Relaxed structures: PF5

Shear strain was applied to PF5 between [1-100] and [0001]. The strain is the decrease of the right angle between them, in hundredths of a radian. Only the atoms relaxed in the strained cells.

PF5 (P63/mmc), relaxed in rev-vdW-DF2 (Quantum ESPRESSO):
{"group": "P6_3/mmc", "cell": {"a": 5.558, "c": 6.125}, "sites": [["F", "4f", "1/3", "2/3", 0.5135], ["F", "6h", 0.171, 0.3421, 0.25], ["P", "2c", "1/3", "2/3", 0.25]]}

PF5 (P63/mmc), relaxed in PBEsol+D3(BJ) (SIESTA):
{"group": "P6_3/mmc", "cell": {"a": 5.358, "c": 5.806}, "sites": [["F", "4f", "1/3", "2/3", 0.5286], ["F", "6h", 0.1644, 0.3289, 0.25], ["P", "2c", "1/3", "2/3", 0.25]]}

PF5 (P63/mmc), +2.25% shear strain between [1-100] and [0001], relaxed in r2SCAN+D3(BJ) (VASP) (doubtful):
{"group": "C2/m", "cell": {"a": 9.32, "b": 5.38, "c": 5.936, "beta": 91.29}, "sites": [["F", "4i", 0.1664, 0.5, 0.5189], ["F", "4i", 0.1671, 0.5, 0.981], ["F", "4i", 0.1683, 0, 0.7438], ["F", "8j", 0.0843, 0.2526, 0.2468], ["P", "4i", 0.1668, 0.5, 0.2499]]}

PF5 (P63/mmc), +2.25% shear strain between [1-100] and [0001], relaxed in rev-vdW-DF2 (Quantum ESPRESSO):
{"group": "C2/m", "cell": {"a": 9.629, "b": 5.559, "c": 6.127, "beta": 91.29}, "sites": [["F", "4i", 0.1664, 0.5, 0.5135], ["F", "4i", 0.1671, 0.5, 0.9866], ["F", "4i", 0.1709, 0, 0.7437], ["F", "8j", 0.0856, 0.2566, 0.2469], ["P", "4i", 0.1668, 0.5, 0.25]]}

PF5 (P63/mmc), +2.25% shear strain between [1-100] and [0001], relaxed in PBEsol+D3(BJ) (SIESTA):
{"group": "C2/m", "cell": {"a": 9.282, "b": 5.359, "c": 5.807, "beta": 91.29}, "sites": [["F", "4i", 0.1645, 0, 0.7435], ["F", "4i", 0.166, 0.5, 0.5282], ["F", "4i", 0.1671, 0.5, 0.9711], ["F", "8j", 0.0822, 0.2466, 0.2462], ["P", "4i", 0.1666, 0.5, 0.2497]]}

PF5 (P63/mmc), +4.5% shear strain between [1-100] and [0001], relaxed in r2SCAN+D3(BJ) (VASP) (doubtful):
{"group": "C2/m", "cell": {"a": 9.322, "b": 5.38, "c": 5.937, "beta": 92.58}, "sites": [["F", "4i", 0.1659, 0.5, 0.5194], ["F", "4i", 0.168, 0, 0.7362], ["F", "4i", 0.1681, 0.5, 0.9817], ["F", "8j", 0.0844, 0.2527, 0.2439], ["P", "4i", 0.167, 0.5, 0.2505]]}

PF5 (P63/mmc), +4.5% shear strain between [1-100] and [0001], relaxed in rev-vdW-DF2 (Quantum ESPRESSO):
{"group": "C2/m", "cell": {"a": 9.631, "b": 5.559, "c": 6.128, "beta": 92.58}, "sites": [["F", "4i", 0.1664, 0.5, 0.5133], ["F", "4i", 0.1677, 0.5, 0.9866], ["F", "4i", 0.1705, 0, 0.7376], ["F", "8j", 0.0859, 0.2566, 0.2437], ["P", "4i", 0.1671, 0.5, 0.2499]]}

PF5 (P63/mmc), +4.5% shear strain between [1-100] and [0001], relaxed in PBEsol+D3(BJ) (SIESTA):
{"group": "C2/m", "cell": {"a": 9.284, "b": 5.359, "c": 5.808, "beta": 92.58}, "sites": [["F", "4i", 0.1637, 0, 0.738], ["F", "4i", 0.1668, 0.5, 0.5279], ["F", "4i", 0.1677, 0.5, 0.9709], ["F", "8j", 0.0827, 0.2467, 0.2431], ["P", "4i", 0.1673, 0.5, 0.2494]]}

PF5 (P63/mmc), +6.75% shear strain between [1-100] and [0001], relaxed in r2SCAN+D3(BJ) (VASP) (doubtful):
{"group": "C2/m", "cell": {"a": 9.325, "b": 5.38, "c": 5.939, "beta": 93.87}, "sites": [["F", "4i", 0.1665, 0.5, 0.5184], ["F", "4i", 0.167, 0, 0.7309], ["F", "4i", 0.1691, 0.5, 0.9811], ["F", "8j", 0.085, 0.2527, 0.24], ["P", "4i", 0.1678, 0.5, 0.2497]]}

PF5 (P63/mmc), +6.75% shear strain between [1-100] and [0001], relaxed in rev-vdW-DF2 (Quantum ESPRESSO):
{"group": "C2/m", "cell": {"a": 9.634, "b": 5.559, "c": 6.13, "beta": 93.87}, "sites": [["F", "4i", 0.1665, 0.5, 0.513], ["F", "4i", 0.1685, 0.5, 0.9865], ["F", "4i", 0.1699, 0, 0.7315], ["F", "8j", 0.0862, 0.2567, 0.2404], ["P", "4i", 0.1676, 0.5, 0.2498]]}

PF5 (P63/mmc), +6.75% shear strain between [1-100] and [0001], relaxed in PBEsol+D3(BJ) (SIESTA):
{"group": "C2/m", "cell": {"a": 9.287, "b": 5.359, "c": 5.81, "beta": 93.87}, "sites": [["F", "4i", 0.1631, 0, 0.7303], ["F", "4i", 0.1666, 0.5, 0.5283], ["F", "4i", 0.1688, 0.5, 0.9717], ["F", "8j", 0.083, 0.2468, 0.2402], ["P", "4i", 0.1677, 0.5, 0.25]]}
